Relaxed structures: CsK3AuCl3

Biaxial strain was applied to CsK3AuCl3 in the (111) plane. Positive strain is tensile. Indices refer to the conventional cell of the ordered crystal (Pm-3m). The atoms and the rest of the lattice relaxed, so that the only stress is the imposed one.

CsK3AuCl3 (Pm-3m), relaxed in r2SCAN (our DFT code):
{"group": "Pm-3m", "cell": {"a": 6.629}, "sites": [["Au", "1b", 0.5, 0.5, 0.5], ["Cl", "3d", 0, 0, 0.5], ["Cs", "1a", 0, 0, 0], ["K", "3c", 0, 0.5, 0.5]]}

CsK3AuCl3 (Pm-3m), relaxed in SCAN+rVV10 (VASP):
{"group": "Pm-3m", "cell": {"a": 6.549}, "sites": [["Au", "1b", 0.5, 0.5, 0.5], ["Cl", "3d", 0, 0, 0.5], ["Cs", "1a", 0, 0, 0], ["K", "3c", 0, 0.5, 0.5]]}

CsK3AuCl3 (Pm-3m), -3% biaxial strain in the (111) plane, relaxed in r2SCAN (our DFT code):
{"group": "R-3m", "cell": {"a": 9.093, "c": 11.873}, "sites": [["Au", "3b", 0, 0, 0.5], ["Cl", "9d", 0, 0.5, 0.5], ["Cs", "3a", 0, 0, 0], ["K", "9e", 0, 0.5, 0]]}

CsK3AuCl3 (Pm-3m), -3% biaxial strain in the (111) plane, relaxed in PBEsol (our DFT code):
{"group": "R-3m", "cell": {"a": 8.999, "c": 11.746}, "sites": [["Au", "3b", 0, 0, 0.5], ["Cl", "9d", 0, 0.5, 0.5], ["Cs", "3a", 0, 0, 0], ["K", "9e", 0, 0.5, 0]]}

CsK3AuCl3 (Pm-3m), -3% biaxial strain in the (111) plane, relaxed in LDA (VASP):
{"group": "R-3m", "cell": {"a": 8.768, "c": 11.502}, "sites": [["Au", "3b", 0, 0, 0.5], ["Cl", "9d", 0, 0.5, 0.5], ["Cs", "3a", 0, 0, 0], ["K", "9e", 0, 0.5, 0]]}

CsK3AuCl3 (Pm-3m), -3% biaxial strain in the (111) plane, relaxed in SCAN+rVV10 (VASP):
{"group": "R-3m", "cell": {"a": 8.983, "c": 11.768}, "sites": [["Au", "3b", 0, 0, 0.5], ["Cl", "9d", 0, 0.5, 0.5], ["Cs", "3a", 0, 0, 0], ["K", "9e", 0, 0.5, 0]]}

CsK3AuCl3 (Pm-3m), -1.5% biaxial strain in the (111) plane, relaxed in r2SCAN (our DFT code):
{"group": "R-3m", "cell": {"a": 9.234, "c": 11.68}, "sites": [["Au", "3b", 0, 0, 0.5], ["Cl", "9d", 0, 0.5, 0.5], ["Cs", "3a", 0, 0, 0], ["K", "9e", 0, 0.5, 0]]}

CsK3AuCl3 (Pm-3m), -1.5% biaxial strain in the (111) plane, relaxed in PBEsol (our DFT code):
{"group": "R-3m", "cell": {"a": 9.138, "c": 11.558}, "sites": [["Au", "3b", 0, 0, 0.5], ["Cl", "9d", 0, 0.5, 0.5], ["Cs", "3a", 0, 0, 0], ["K", "9e", 0, 0.5, 0]]}

CsK3AuCl3 (Pm-3m), -1.5% biaxial strain in the (111) plane, relaxed in LDA (VASP):
{"group": "R-3m", "cell": {"a": 8.904, "c": 11.291}, "sites": [["Au", "3b", 0, 0, 0.5], ["Cl", "9d", 0, 0.5, 0.5], ["Cs", "3a", 0, 0, 0], ["K", "9e", 0, 0.5, 0]]}

CsK3AuCl3 (Pm-3m), -1.5% biaxial strain in the (111) plane, relaxed in SCAN+rVV10 (VASP):
{"group": "R-3m", "cell": {"a": 9.122, "c": 11.563}, "sites": [["Au", "3b", 0, 0, 0.5], ["Cl", "9d", 0, 0.5, 0.5], ["Cs", "3a", 0, 0, 0], ["K", "9e", 0, 0.5, 0]]}

CsK3AuCl3 (Pm-3m), +1.5% biaxial strain in the (111) plane, relaxed in r2SCAN (our DFT code):
{"group": "R-3m", "cell": {"a": 9.515, "c": 11.273}, "sites": [["Au", "3b", 0, 0, 0.5], ["Cl", "9d", 0, 0.5, 0.5], ["Cs", "3a", 0, 0, 0], ["K", "9e", 0, 0.5, 0]]}

CsK3AuCl3 (Pm-3m), +1.5% biaxial strain in the (111) plane, relaxed in PBEsol (our DFT code):
{"group": "R-3m", "cell": {"a": 9.417, "c": 11.161}, "sites": [["Au", "3b", 0, 0, 0.5], ["Cl", "9d", 0, 0.5, 0.5], ["Cs", "3a", 0, 0, 0], ["K", "9e", 0, 0.5, 0]]}

CsK3AuCl3 (Pm-3m), +1.5% biaxial strain in the (111) plane, relaxed in LDA (VASP):
{"group": "R-3m", "cell": {"a": 9.175, "c": 10.838}, "sites": [["Au", "3b", 0, 0, 0.5], ["Cl", "9d", 0, 0.5, 0.5], ["Cs", "3a", 0, 0, 0], ["K", "9e", 0, 0.5, 0]]}

CsK3AuCl3 (Pm-3m), +1.5% biaxial strain in the (111) plane, relaxed in SCAN+rVV10 (VASP):
{"group": "R-3m", "cell": {"a": 9.4, "c": 11.111}, "sites": [["Au", "3b", 0, 0, 0.5], ["Cl", "9d", 0, 0.5, 0.5], ["Cs", "3a", 0, 0, 0], ["K", "9e", 0, 0.5, 0]]}

CsK3AuCl3 (Pm-3m), +3% biaxial strain in the (111) plane, relaxed in r2SCAN (our DFT code):
{"group": "R-3m", "cell": {"a": 9.655, "c": 11.054}, "sites": [["Au", "3b", 0, 0, 0.5], ["Cl", "9d", 0, 0.5, 0.5], ["Cs", "3a", 0, 0, 0], ["K", "9e", 0, 0.5, 0]]}

CsK3AuCl3 (Pm-3m), +3% biaxial strain in the (111) plane, relaxed in PBEsol (our DFT code):
{"group": "R-3m", "cell": {"a": 9.556, "c": 10.949}, "sites": [["Au", "3b", 0, 0, 0.5], ["Cl", "9d", 0, 0.5, 0.5], ["Cs", "3a", 0, 0, 0], ["K", "9e", 0, 0.5, 0]]}

CsK3AuCl3 (Pm-3m), +3% biaxial strain in the (111) plane, relaxed in LDA (VASP):
{"group": "R-3m", "cell": {"a": 9.311, "c": 10.59}, "sites": [["Au", "3b", 0, 0, 0.5], ["Cl", "9d", 0, 0.5, 0.5], ["Cs", "3a", 0, 0, 0], ["K", "9e", 0, 0.5, 0]]}

CsK3AuCl3 (Pm-3m), +3% biaxial strain in the (111) plane, relaxed in SCAN+rVV10 (VASP):
{"group": "R-3m", "cell": {"a": 9.539, "c": 10.864}, "sites": [["Au", "3b", 0, 0, 0.5], ["Cl", "9d", 0, 0.5, 0.5], ["Cs", "3a", 0, 0, 0], ["K", "9e", 0, 0.5, 0]]}

CsK3AuCl3 (Pm-3m), +3% biaxial strain in the (111) plane, other dimensions held, relaxed in r2SCAN (our DFT code):
{"group": "R-3m", "cell": {"a": 9.655, "c": 11.481}, "sites": [["Au", "3b", 0, 0, 0.5], ["Cl", "9d", 0, 0.5, 0.5], ["Cs", "3a", 0, 0, 0], ["K", "9e", 0, 0.5, 0]]}

CsK3AuCl3 (Pm-3m), +3% biaxial strain in the (111) plane, other dimensions held, relaxed in PBEsol (our DFT code):
{"group": "R-3m", "cell": {"a": 9.556, "c": 11.363}, "sites": [["Au", "3b", 0, 0, 0.5], ["Cl", "9d", 0, 0.5, 0.5], ["Cs", "3a", 0, 0, 0], ["K", "9e", 0, 0.5, 0]]}

CsK3AuCl3 (Pm-3m), +3% biaxial strain in the (111) plane, other dimensions held, relaxed in LDA (VASP):
{"group": "R-3m", "cell": {"a": 9.311, "c": 11.071}, "sites": [["Au", "3b", 0, 0, 0.5], ["Cl", "9d", 0, 0.5, 0.5], ["Cs", "3a", 0, 0, 0], ["K", "9e", 0, 0.5, 0]]}

CsK3AuCl3 (Pm-3m), +3% biaxial strain in the (111) plane, other dimensions held, relaxed in SCAN+rVV10 (VASP):
{"group": "R-3m", "cell": {"a": 9.539, "c": 11.343}, "sites": [["Au", "3b", 0, 0, 0.5], ["Cl", "9d", 0, 0.5, 0.5], ["Cs", "3a", 0, 0, 0], ["K", "9e", 0, 0.5, 0]]}
